AuZnIn (F-43m)

AuZnIn was built from PtZnIn (F-43m) by replacing Pt by Au.

We optimised the atoms and lattice with plane-wave r2SCAN in our DFT code, keeping the symmetry. For comparison we relaxed it with the hybrid HSE06 (our DFT code).

Computing times, on virtual CPUs of a shared AMD EPYC server
Method | k-points | One run
r2SCAN (our DFT code) | 10×10×10 | 22 s on 1 CPU
SCAN (GPAW) | 10×10×10 | not given
HSE06 (our DFT code) | 8×8×8 | 50 s on 2 CPUs
One run is the wall time to compute the 3-atom cell from scratch, at fixed geometry with those k-points, plus any analysis of its bands, orbitals and charges, which differs between methods.

The plasma energy is the unscreened one, from the bands' slopes on the Fermi surface, which was sampled on a fine grid of its own, and not on the k-mesh. It is not the plasmon's energy, which is shifted by transitions between bands. Among metals that have been measured, Drude fits to optical data mostly come within 10% of such values for simple and noble metals. They are up to about 40% lower for transition metals and their compounds, and lower still for strongly correlated ones. Spin-orbit coupling can matter with Au: in tests on metals with 5d elements, it lowered the plasma energy by 5% typically and 17% at most. The resistivity is only the part that phonons cause in a perfect, ordered crystal, by the Boltzmann equation with harmonic phonons and no thermal expansion. ABINIT's is scaled to our DFT code's PBEsol plasma energy. In tests, half of 74 compounds measured 1.1 to 2 times r2SCAN's value, or 1.2 to 2.1 times PBEsol's, in part from their defects. A quarter measured more, carbides often several times as much, and a few about a third less than was computed. Spin-orbit coupling is left out, and can matter with Au: in tests with Ta, W, Re, Ir and Pt, leaving it out put the resistivity 4 to 36% low. HSE06 tends to make a metal's bands too wide and its moments too large, so a GGA is often nearer to measurement.

data_AuZnIn
_symmetry_space_group_name_H-M 'F-43m'
_symmetry_Int_Tables_number 216
_cell_length_a 6.301
_cell_length_b 6.301
_cell_length_c 6.301
_cell_angle_alpha 90
_cell_angle_beta 90
_cell_angle_gamma 90
loop_
_atom_site_label
_atom_site_fract_x
_atom_site_fract_y
_atom_site_fract_z
Zn1 0.25 0.25 0.25
In1 0.25 0.25 0.75
Au1 0 0 0

At 0 K, r2SCAN finds no imaginary vibration in a supercell of 192 atoms.

Property | Method and value
Formation energy (eV/atom) | r2SCAN gives −0.226, HSE06 gives −0.202
Volume per atom (Å³) | r2SCAN gives 20.85, HSE06 gives 21.18
Resistivity from phonons at 300 K (mean over directions), in μΩ cm | r2SCAN gives 7.68
Drude plasma energy (mean over directions), in eV | r2SCAN gives 8.57

It has no band gap in r2SCAN. It has none in HSE06 either.